Relaxed structures: TaNbMoMn

In TaNbMoMn, one Mn atom in 8 was replaced by Cr or Fe. All runs used one cell of 32 atoms, in which the atoms and the lattice relaxed.

TaNbMoMn (P4mm), relaxed in PBEsol:
{"group": "P4mm", "cell": {"a": 3.12, "c": 6.233}, "sites": [["Mn", "1b", 0.5, 0.5, 0.759], ["Mo", "1b", 0.5, 0.5, 0.2594], ["Nb", "1a", 0, 0, 0.5169], ["Ta", "1a", 0, 0, 0.9999]]}

TaNbMoMn (P4mm), relaxed in r2SCAN+rVV10:
{"group": "P4mm", "cell": {"a": 3.132, "c": 6.266}, "sites": [["Mn", "1b", 0.5, 0.5, 0.7593], ["Mo", "1b", 0.5, 0.5, 0.2592], ["Nb", "1a", 0, 0, 0.5174], ["Ta", "1a", 0, 0, 0.9994]]}

Cr substituting for Mn in TaNbMoMn (P4mm), 1 in 8, relaxed in r2SCAN:
{"group": "I4mm", "cell": {"a": 8.888, "c": 12.569}, "sites": [["Cr", "2a", 0, 0, 0.1211], ["Mn", "2a", 0, 0, 0.6204], ["Mn", "4b", 0, 0.5, 0.1203], ["Mn", "8c", 0.2496, 0.2496, 0.6203], ["Mo", "2a", 0, 0, 0.3705], ["Mo", "2a", 0, 0, 0.8707], ["Mo", "4b", 0, 0.5, 0.3703], ["Mo", "8c", 0.25, 0.25, 0.8704], ["Nb", "8d", 0, 0.2497, 0.7411], ["Nb", "8d", 0, 0.2506, 0.2415], ["Ta", "8d", 0, 0.2497, 0.5005], ["Ta", "8d", 0, 0.2508, 0.0001]]}

Cr substituting for Mn in TaNbMoMn (P4mm), 1 in 8, relaxed in PBEsol:
{"group": "I4mm", "cell": {"a": 8.829, "c": 12.477}, "sites": [["Cr", "2a", 0, 0, 0.1288], ["Mn", "2a", 0, 0, 0.6295], ["Mn", "4b", 0, 0.5, 0.1296], ["Mn", "8c", 0.2498, 0.2498, 0.6296], ["Mo", "2a", 0, 0, 0.3795], ["Mo", "2a", 0, 0, 0.8796], ["Mo", "4b", 0, 0.5, 0.3798], ["Mo", "8c", 0.25, 0.25, 0.3797], ["Nb", "8d", 0, 0.2497, 0.5087], ["Nb", "8d", 0, 0.2505, 0.0083], ["Ta", "8d", 0, 0.2497, 0.7497], ["Ta", "8d", 0, 0.2507, 0.2502]]}

Cr substituting for Mn in TaNbMoMn (P4mm), 1 in 8, relaxed in r2SCAN+rVV10:
{"group": "I4mm", "cell": {"a": 8.864, "c": 12.539}, "sites": [["Cr", "2a", 0, 0, 0.1211], ["Mn", "2a", 0, 0, 0.6204], ["Mn", "4b", 0, 0.5, 0.1203], ["Mn", "8c", 0.2496, 0.2496, 0.6203], ["Mo", "2a", 0, 0, 0.3705], ["Mo", "2a", 0, 0, 0.8707], ["Mo", "4b", 0, 0.5, 0.3703], ["Mo", "8c", 0.25, 0.25, 0.8704], ["Nb", "8d", 0, 0.2497, 0.7411], ["Nb", "8d", 0, 0.2506, 0.2415], ["Ta", "8d", 0, 0.2497, 0.5005], ["Ta", "8d", 0, 0.2508, 0.0001]]}

Fe substituting for Mn in TaNbMoMn (P4mm), 1 in 8, relaxed in r2SCAN:
{"group": "I4mm", "cell": {"a": 8.882, "c": 12.555}, "sites": [["Fe", "2a", 0, 0, 0.1301], ["Mn", "2a", 0, 0, 0.6296], ["Mn", "4b", 0, 0.5, 0.1296], ["Mn", "8c", 0.2496, 0.2496, 0.1296], ["Mo", "2a", 0, 0, 0.379], ["Mo", "2a", 0, 0, 0.8803], ["Mo", "4b", 0, 0.5, 0.3796], ["Mo", "8c", 0.25, 0.25, 0.8796], ["Nb", "8d", 0, 0.25, 0.5084], ["Nb", "8d", 0, 0.2506, 0.0084], ["Ta", "8d", 0, 0.2501, 0.75], ["Ta", "8d", 0, 0.2504, 0.25]]}

Fe substituting for Mn in TaNbMoMn (P4mm), 1 in 8, relaxed in PBEsol:
{"group": "I4mm", "cell": {"a": 8.824, "c": 12.457}, "sites": [["Fe", "2a", 0, 0, 0.1301], ["Mn", "2a", 0, 0, 0.6295], ["Mn", "4b", 0, 0.5, 0.1295], ["Mn", "8c", 0.2498, 0.2498, 0.1295], ["Mo", "2a", 0, 0, 0.3792], ["Mo", "2a", 0, 0, 0.8803], ["Mo", "4b", 0, 0.5, 0.3797], ["Mo", "8c", 0.25, 0.25, 0.8797], ["Nb", "8d", 0, 0.2501, 0.5082], ["Nb", "8d", 0, 0.2504, 0.0083], ["Ta", "8d", 0, 0.2501, 0.7502], ["Ta", "8d", 0, 0.2503, 0.25]]}

Fe substituting for Mn in TaNbMoMn (P4mm), 1 in 8, relaxed in r2SCAN+rVV10:
{"group": "I4mm", "cell": {"a": 8.859, "c": 12.524}, "sites": [["Fe", "2a", 0, 0, 0.1301], ["Mn", "2a", 0, 0, 0.6296], ["Mn", "4b", 0, 0.5, 0.1296], ["Mn", "8c", 0.2496, 0.2496, 0.1296], ["Mo", "2a", 0, 0, 0.3789], ["Mo", "2a", 0, 0, 0.8803], ["Mo", "4b", 0, 0.5, 0.3796], ["Mo", "8c", 0.25, 0.25, 0.8796], ["Nb", "8d", 0, 0.25, 0.5084], ["Nb", "8d", 0, 0.2505, 0.0084], ["Ta", "8d", 0, 0.2501, 0.7499], ["Ta", "8d", 0, 0.2504, 0.2499]]}
